Relaxed structures: Pt2AgZn

Biaxial strain was applied to Pt2AgZn in the (100) plane. Positive strain is tensile. Indices refer to the conventional cell of the ordered crystal (Pmmm). On the tetragonal axes of the simpler crystal in which Zn and Ag aren't told apart, (100) is of the type {100}. The atoms and the rest of the lattice relaxed, so that the only stress is the imposed one.

Pt2AgZn (Pmmm), -2% biaxial strain in the (100) plane, relaxed in PBEsol:
{"group": "Pmmm", "cell": {"a": 2.886, "b": 3.595, "c": 5.642}, "sites": [["Ag", "1f", 0.5, 0.5, 0], ["Pt", "2q", 0, 0, 0.262], ["Zn", "1h", 0.5, 0.5, 0.5]]}

Pt2AgZn (Pmmm), -1% biaxial strain in the (100) plane, relaxed in PBEsol:
{"group": "Pmmm", "cell": {"a": 2.852, "b": 3.632, "c": 5.7}, "sites": [["Ag", "1f", 0.5, 0.5, 0], ["Pt", "2q", 0, 0, 0.263], ["Zn", "1h", 0.5, 0.5, 0.5]]}

Pt2AgZn (Pmmm), +1% biaxial strain in the (100) plane, relaxed in PBEsol:
{"group": "Pmmm", "cell": {"a": 2.798, "b": 3.705, "c": 5.815}, "sites": [["Ag", "1f", 0.5, 0.5, 0], ["Pt", "2q", 0, 0, 0.2652], ["Zn", "1h", 0.5, 0.5, 0.5]]}

Pt2AgZn (Pmmm), +2% biaxial strain in the (100) plane, relaxed in PBEsol:
{"group": "Pmmm", "cell": {"a": 2.776, "b": 3.742, "c": 5.873}, "sites": [["Ag", "1f", 0.5, 0.5, 0], ["Pt", "2q", 0, 0, 0.2665], ["Zn", "1h", 0.5, 0.5, 0.5]]}

Pt2AgZn (Pmmm), +2% biaxial strain in the (100) plane, other dimensions held, relaxed in PBEsol:
{"group": "Pmmm", "cell": {"a": 2.823, "b": 3.742, "c": 5.873}, "sites": [["Ag", "1f", 0.5, 0.5, 0], ["Pt", "2q", 0, 0, 0.2663], ["Zn", "1h", 0.5, 0.5, 0.5]]}
